Relaxed structures: NbN

Films of NbN with (11-20) faces were cut to different thicknesses. Each has the bulk's composition, and bare surfaces. The in-plane lattice was held at the bulk's, and all atoms relaxed.

The (11-20) surface of NbN (P-6m2), 4.4 Å film, relaxed in PBEsol (Quantum ESPRESSO):
6
Lattice="2.8555 0 0 0 5.0817 0 0 0 15.9337" pbc="T T F"
Nb 1.428 2.655 6.589
N 0 4.132 6.637
N 0 1.679 7.967
Nb 1.428 5.072 7.967
Nb 1.428 2.655 9.345
N 0 4.132 9.296
